Computed properties of CsKNa2S2 (P4mm)

The starting structure is a calculated one from the Open Quantum Materials Database.

r2SCAN: meta-GGA DFT (VASP), gave the structure
HSE06: hybrid DFT (VASP), at the r2SCAN geometry

Computing times, on virtual CPUs of a shared Intel Xeon server
Method | k-points | One run
r2SCAN (VASP) | 5×5×3 | 80 s on 1 CPU
mBJ (VASP) | 5×5×3 | 73 s on 1 CPU
MGGAC (VASP) | 5×5×3 | 70 s on 1 CPU
r2SCAN0 (VASP) | 3×3×2 | 1.9 min on 2 CPUs
HSE06 (VASP) | 3×3×2 | 2 min on 2 CPUs
HSE06+BSE (VASP) | 7×7×4 | 16 min on 16 CPUs
One run is the wall time to compute the 6-atom cell from scratch, at fixed geometry with those k-points, plus any analysis of its bands, orbitals and charges, which differs between methods. The time of a method with +BSE in its name includes its semilocal bands and screening, but not the run whose gap it borrows.

The formation energy's elemental references include the S8 molecule. For the thermal conductivity, force constants were fitted to randomly displaced supercells, with k-meshes of their own, for the phonons' Boltzmann equation with three-phonon, four-phonon and isotope scattering. The crystal is perfect, ordered and at its 0 K volume, and conduction and scattering by electrons are left out. With r2SCAN or PBEsol, half of about 90 measured crystals came within a fifth and nine in ten within a factor of 2, not counting the softest and most anharmonic, for which no value is given. Heat that tunnels between modes is added, by Wigner's formula. Where no program gave Born charges under r2SCAN, PBEsol's were used, which in eleven tests changed a value by up to 4%. Where vibrations are sensitive to thermal motion, as here, PBEsol has typically come out a sixth too low. A random alloy can conduct several times less than an ordered one, and tens of times less if its masses differ widely. A learned potential lacks long-range dipole forces, and is typically 10 to 25% from DFT.

The crystal is tetragonal (P4mm). Its primitive cell in POSCAR format:
CsKNa2S2
1.0
4.6932 0 0
0 4.6932 0
0 0 7.7018
Na S K Cs
2 2 1 1
Direct
0.5 0 0.6419
0 0.5 0.6419
0 0 0.4401
0.5 0.5 0.8412
0.5 0.5 0.2996
0 0 0.9984

Property | r2SCAN | HSE06
Band gap (eV) | 2.91 | 3.33
Formation energy (eV/atom) | −1.278 | n/a
Volume per atom (Å³) | 28.27 | n/a
Mean lattice thermal conductivity at 300 K (W/(m K)) | 0.853 | n/a

In r2SCAN the gap is indirect; the valence edge is mainly S p; the conduction edge is mainly S s and Na s. mBJ in the program VASP disagrees on the band gap, giving 4.62 eV. The machine-learned potential PET-OMAD-S+D3(BJ) disagrees on the mean lattice thermal conductivity at 300 K, giving 1.180 W/(m K). Excitons were added by the Bethe-Salpeter equation (HSE06+BSE, in VASP), on r2SCAN bands moved rigidly to the gap of HSE06. The equation's k-mesh and limited bands can put its refractive index 5% off, or 10% near the absorption edge. HSE06's gap is often 1 to 3 eV too narrow in a wide-gap crystal, and about 1 eV in a thin film, which puts the excitons too low by as much, and an index up to 15% too high. In HSE06+BSE, the mean refractive index at 589 nm is 2.24.

At 0 K, PBEsol in the program VASP finds no imaginary vibration at the zone centre.